Crystal record: Co2ClI5 (Amm2)

This crystal was derived from V2ClI5 (Amm2) by replacing V by Co.

Structure relaxed by r2SCAN+rVV10 in the program VASP. Also run on that structure: the hybrid HSE06 (VASP) and optPBE-vdW (VASP). Relaxed separately: rev-vdW-DF2 (VASP).

Computing times, on virtual CPUs of a shared Intel Xeon server
Method | k-points | One run
r2SCAN+rVV10 (VASP) | 5×6×6 | not given
rev-vdW-DF2 (VASP) | 5×6×6 | not given
optPBE-vdW (VASP) | 5×6×6 | not given
HSE06 (VASP) | 3×3×3 | not given
PBEsol+DMFT (w2dynamics) | 6×6×6 | 7.3 min on 8 CPUs
One run is the wall time to compute the 8-atom cell from scratch, at fixed geometry with those k-points, plus any analysis of its bands, orbitals and charges, which differs between methods. DMFT's k-points and times are for primitive cells, which can have fewer atoms, and one run covers its bands and all the iterations of its loop.

The properties listed below are for a state with no moment on Co. Spin-orbit coupling is left out of the properties listed below, though the crystal holds I. The formation energy's elemental references include the I2 molecule. optPBE-vdW is a nonlocal van der Waals functional whose exchange was fitted to molecular dimers. optPBE-vdW typically makes a semiconductor's gap 1.0 eV too narrow.

The crystal is orthorhombic (Amm2). Its primitive cell in extended XYZ format, in Å:
8
Lattice="6.2413 0 0 0 5.9138 3.3586 0 -5.9138 3.3586" pbc="T T T"
Cl 3.121 0 1.701
Co 4.642 0 0.001
Co 1.599 0 0.001
I 0 0 4.73
I 0 1.753 1.083
I 0 -1.753 1.083
I 3.121 1.792 5.623
I 3.121 -1.792 5.623

Co has 1 Cl at 2.28 and 5 I at 2.55 to 2.61 Å.

Property | Method and value
Band gap (eV) | r2SCAN+rVV10 gives 0.60, HSE06 gives 1.28, rev-vdW-DF2 gives 0.35, optPBE-vdW gives 0.47
Formation energy (eV/atom) | r2SCAN+rVV10 gives −0.502, rev-vdW-DF2 gives −0.488
Volume per atom (Å³) | r2SCAN+rVV10 gives 30.99, rev-vdW-DF2 gives 30.08
Harmonic-mean electron mass (m_e) | r2SCAN+rVV10 gives 0.637, rev-vdW-DF2 gives 0.522
Harmonic-mean hole mass (m_e) | r2SCAN+rVV10 gives 1.24

In r2SCAN+rVV10 the gap is indirect; the valence edge is mainly I p; the conduction edge is mainly Co d and I p. Dynamical mean-field theory (PBEsol+DMFT in w2dynamics; U = 8.1 eV and J = 0.88 eV on Co d; a static U of 4 eV on Cl p and 3 eV on I p) describes the paramagnet at 600 K. Such results depend on U and J, and a gap is typically 0.6 eV off. The paramagnet is an insulator, whose states are 60% Co d just below the gap and 42% just above. It has a gap of about 0.6 eV and no large unscreened d moment.